Relaxed structures: NbWCo6

One point defect at a time was put into NbWCo6: Co vacancy (site 2 of 2); C interstitial. The perfect cell has 24 atoms. Its lattice was held, and the atoms relaxed.

A neutral Co vacancy (site 2 of 2) in NbWCo6 (P-6m2), 24-atom cell, spin-polarized, relaxed in PBEsol:
23
Lattice="2.5352 -4.3911 -4.0665 -5.0705 0 -4.0665 2.5352 4.3911 -4.0665" pbc="T T T"
Co 0.004 -1.403 -10.171
Co -1.212 0.7 -10.166
Co 1.217 0.698 -10.161
Co -1.187 -0.699 -8.151
Co -0.002 1.434 -8.168
Co -2.523 -3.014 -8.114
Nb -0.01 -2.922 -8.133
Co 1.259 -0.683 -8.138
Co 3.827 -0.715 -8.098
Co -1.314 3.642 -8.128
W 2.512 -1.455 -6.057
W -2.555 -1.448 -6.142
Co 0.013 -1.372 -6.115
Co -1.202 0.684 -6.103
Co 1.209 0.696 -6.125
W 0.007 2.923 -6.1
Nb 0.044 -2.82 -4.066
Co -1.233 -0.696 -4.078
Co -0.014 1.415 -4.055
Nb 2.464 1.372 -4.067
Co 0.002 -1.395 -2.008
Co -1.193 0.699 -2.03
Co 1.195 0.675 -2.018

A neutral C interstitial in NbWCo6 (P-6m2), 24-atom cell, spin-polarized, relaxed in PBEsol:
{"group": "R3", "cell": {"a": 8.782, "c": 12.199}, "sites": [["C", "3a", 0, 0, 0.7372], ["Co", "9b", 0.0004, 0.1724, 0.655], ["Co", "9b", 0.0005, 0.1613, 0.3236], ["Co", "9b", 0.0011, 0.841, 0.4901], ["Co", "9b", 0.1592, 0.1581, 0.157], ["Co", "9b", 0.1622, 0.0004, 0.9901], ["Co", "9b", 0.1668, 0.6672, 0.4927], ["Nb", "9b", 0.0062, 0.6706, 0.9923], ["W", "9b", 0.0023, 0.3403, 0.8219]]}
